Hf4Ir7Co (C2/m)

Hf4Ir7Co was derived from Sc4Ir7Co (C2/m; itself made from ScIr2 by substitution) by replacing Sc by Hf.

How was it computed?
The geometry is from PBEsol (420 eV cutoff) under symmetry constraints. Values from the machine-learned potential PET-OMat-S follow a separate relaxation.

Computing times, on virtual CPUs of a shared Intel Xeon (Granite Rapids) server
Method | k-points | One run
PBEsol | 7×7×4 | 5 min on 1 CPU
r2SCAN | 7×7×4 | 2.7 min on 2 CPUs
PET-OMat-S | n/a | under 1 s on 1 CPU
One run is the wall time to compute the 12-atom cell from scratch, at fixed geometry with those k-points, plus any analysis of its bands, orbitals and charges, which differs between methods.

A machine-learned potential finds that this structure, once disturbed, distorts and gains at least 58 meV per atom. The density of states is a broadened average over interpolated bands, and can be 20% or more from the value at the Fermi level itself. The properties listed below are for a state with no moment on Co.

Where are the atoms?
The crystal is monoclinic (C2/m). Its primitive cell in extended XYZ format, in Å:
12
Lattice="-1.519 -2.5926 -4.1149 -1.519 2.5926 -4.1149 8.9678 0 -0.0047" pbc="T T T"
Hf 4.426 0 -7.729
Hf 4.448 0 -4.619
Hf 1.481 0 -3.615
Hf 1.504 0 -0.506
Co 4.484 0 -0.002
Ir -0.759 1.296 -2.057
Ir -0.759 -1.296 -2.057
Ir 5.962 0 -1.972
Ir -1.519 0 -4.115
Ir 3.724 -1.296 -2.06
Ir 3.724 1.296 -2.06
Ir -0.032 0 -6.262

What does the calculation predict?
Formation energy (eV/atom): PBEsol gives −0.638, PET-OMat-S gives −0.654
Volume per atom (Å³): PBEsol gives 15.95, PET-OMat-S gives 16.45
Bulk modulus (GPa): PET-OMat-S gives 240
Density of states within 0.4 eV of E_F (states/eV per atom): PBEsol gives 1.00

It has no band gap in PBEsol, and the states at the Fermi level are mainly Ir d and Hf d.

What is known of its stability?
At 0 K, PET-OMat-S finds it unstable, with imaginary vibration at the zone centre (down to 94i cm⁻¹).